Computed properties of HfZr7C4N (R3m)

This crystal was modelled from Hf8C4N (R-3m) by replacing 87.5% of the Hf by Zr in an ordered pattern.

r2SCAN: meta-GGA DFT (our DFT code), gave the structure
HSE06: hybrid DFT (our DFT code), relaxed for itself
PBEsol: plane-wave DFT (our DFT code), relaxed for itself
PET-MAD-S 1.6: machine-learned potential, relaxed for itself

Computing times, on virtual CPUs of a shared AMD EPYC server
Method | k-points | One run
r2SCAN (our DFT code) | 6×6×6 | 1.9 min on 1 CPU
r2SCAN (VASP) | 6×6×6 | not given
PBEsol (our DFT code) | 6×6×6 | 59 s on 1 CPU
r2SCAN+SOC (our DFT code) | 6×6×6 | 2.3 min on 2 CPUs
HSE06 (our DFT code) | 6×6×6 | 70 s on 8 CPUs
HISS (our DFT code) | 6×6×6 | 1.7 min on 8 CPUs
PET-MAD-S 1.6 | n/a | under 1 s on 1 CPU
One run is the wall time to compute the 13-atom cell from scratch, at fixed geometry with those k-points, plus any analysis of its bands, orbitals and charges, which differs between methods.

The formation energy's elemental references include diamond-cubic C. HSE06 tends to make a metal's bands too wide and its moments too large, so a GGA is often nearer to measurement. The density of states is a broadened average over interpolated bands, and can be 20% or more from the value at the Fermi level itself. A review of the runs doubts the density of states, as the average over energy may be far from the value at the Fermi level itself, and can even change the other way.

Formation energy (eV/atom): r2SCAN gives −1.042, HSE06 gives −1.021, PBEsol gives −0.968, PET-MAD-S 1.6 gives −1.024
Volume per atom (Å³): r2SCAN gives 15.73, HSE06 gives 15.55, PBEsol gives 15.31, PET-MAD-S 1.6 gives 15.91
Bulk modulus (GPa): PET-MAD-S 1.6 gives 135
Density of states within 0.4 eV of E_F (states/eV per atom): r2SCAN gives 0.35, HSE06 gives 0.27, PBEsol gives 0.39

It has no band gap in r2SCAN, and the states at the Fermi level are mainly Zr d. It has none in HSE06 or HISS either.

At 0 K, PET-MAD-S 1.6 finds no imaginary vibration at the zone centre.

The crystal is trigonal, R3m (No. 160, hexagonal axes), with a = 6.627 Å, c = 16.127 Å. Its sites are C 3a (0, 0, 0.0001), 9b (0.1654, 0.3308, 0.3327); N 3a (0, 0, 0.5002); Hf 3a (0, 0, 0.2573); Zr 3a (0, 0, 0.7433), 9b (0.0083, 0.5041, 0.2536), 9b (0.1706, 0.3412, 0.0801).